Relaxed structures: AlB6N4P3

The amount of Ge in AlB6N4P3 was varied, by putting it in place of one B atom (site 2 of 6) in cells of 42 and 14 atoms. In each cell the atoms and the lattice relaxed.

Ge substituting for B (site 2 of 6) in AlB6N4P3 (R3m), 5.56% Ge, relaxed in r2SCAN (VASP):
42
Lattice="4.4457 -2.5667 -0.0001 4.4456 2.5666 0 -1.4822 0.8557 17.1955" pbc="T T T"
B -0.003 0.002 0.684
B 2.964 -0.003 0.684
B 5.93 0.001 0.684
N -0.007 0.004 2.257
N 2.965 -0.006 2.257
N 5.933 0.002 2.257
B 2.966 -1.712 2.769
B 1.482 0.858 2.769
B 4.443 0.854 2.769
N 2.964 -1.711 4.3
N 1.482 0.856 4.298
N 4.445 0.856 4.298
B 1.482 -0.856 4.804
B 4.444 -0.856 4.81
B 2.963 1.712 4.81
N 1.481 -0.855 6.334
N 4.446 -0.855 6.342
N 2.963 1.711 6.342
B 0.008 -0.005 6.841
B 2.956 -0.003 6.841
B 5.926 0.008 6.841
P 0.008 -0.005 8.802
P 2.955 -0.005 8.802
P 5.927 0.01 8.802
B 2.976 -1.718 9.523
B 4.433 0.848 9.524
B 1.482 0.87 9.524
P 3.148 -1.817 11.459
P 4.262 0.749 11.459
P 1.482 1.068 11.459
Ge 1.482 -0.856 12.396
B 4.446 -0.856 12.376
B 2.964 1.711 12.376
N 4.446 -0.856 13.947
N 2.964 1.711 13.948
N 1.482 -0.856 14.251
Al 5.928 -0.059 14.751
Al -0.051 0.029 14.752
Al 3.015 0.029 14.751
P -0.01 0.006 17.106
P 2.973 0.006 17.105
P 1.481 2.556 17.105

Ge substituting for B (site 2 of 6) in AlB6N4P3 (R3m), 5.56% Ge, relaxed in PBEsol (VASP):
42
Lattice="4.4178 -2.5506 0.0001 4.4178 2.5506 0.0001 -1.4723 0.85 17.241" pbc="T T T"
B -0.003 0.002 0.715
B 2.945 -0.003 0.715
B 5.893 0.001 0.715
N -0.005 0.003 2.278
N 2.946 -0.005 2.278
N 5.895 0.002 2.278
B 2.946 -1.701 2.782
B 4.417 0.849 2.781
B 1.473 0.852 2.781
N 2.945 -1.7 4.316
N 4.417 0.85 4.314
N 1.473 0.851 4.314
B 1.474 -0.851 4.813
B 4.417 -0.85 4.818
B 2.945 1.701 4.818
N 1.472 -0.85 6.347
N 4.418 -0.85 6.355
N 2.945 1.7 6.355
B 0.007 -0.004 6.844
B 2.938 -0.003 6.844
B 5.89 0.008 6.844
P 0.009 -0.005 8.807
P 2.937 -0.005 8.807
P 5.89 0.01 8.807
B 2.957 -1.707 9.545
B 4.406 0.844 9.545
B 1.473 0.863 9.545
P 3.137 -1.811 11.469
P 4.227 0.739 11.469
P 1.473 1.071 11.469
Ge 1.473 -0.85 12.434
B 4.418 -0.85 12.418
B 2.946 1.7 12.418
N 4.418 -0.85 13.967
N 2.945 1.7 13.967
N 1.473 -0.85 14.288
Al 5.891 -0.065 14.799
Al -0.056 0.032 14.8
Al 3.001 0.032 14.799
P -0.009 0.005 17.157
P 2.955 0.005 17.157
P 1.473 2.54 17.157

Ge substituting for B (site 2 of 6) in AlB6N4P3 (R3m), 16.7% Ge, relaxed in r2SCAN (VASP):
14
Lattice="-2.8734 0 0 1.4367 -2.4884 0 1.4367 0.8295 19.899" pbc="T T T"
P -1.437 -0.829 0.416
B 0 0 1.258
N 0 0 2.814
B 0 -1.659 3.331
N 0 -1.659 4.863
B -1.437 -0.829 5.382
N -1.437 -0.829 6.914
B 0 0 7.427
P 0 0 9.388
B 0 -1.659 10.157
P 0 -1.659 12.078
Ge 1.437 -0.829 15.236
N 1.437 -0.829 17.243
Al 0 0 17.911

Ge substituting for B (site 2 of 6) in AlB6N4P3 (R3m), 16.7% Ge, relaxed in PBEsol (VASP):
14
Lattice="-2.8563 0 0 1.4281 -2.4736 0 1.4281 0.8245 19.6904" pbc="T T T"
P -1.428 -0.825 0.372
B 0 0 1.232
N 0 0 2.783
B 0 -1.649 3.291
N 0 -1.649 4.828
B -1.428 -0.825 5.338
N -1.428 -0.825 6.876
B 0 0 7.378
P 0 0 9.344
B 0 -1.649 10.14
P 0 -1.649 12.059
Ge 1.428 -0.825 14.959
N 1.428 -0.825 16.963
Al 0 0 17.657
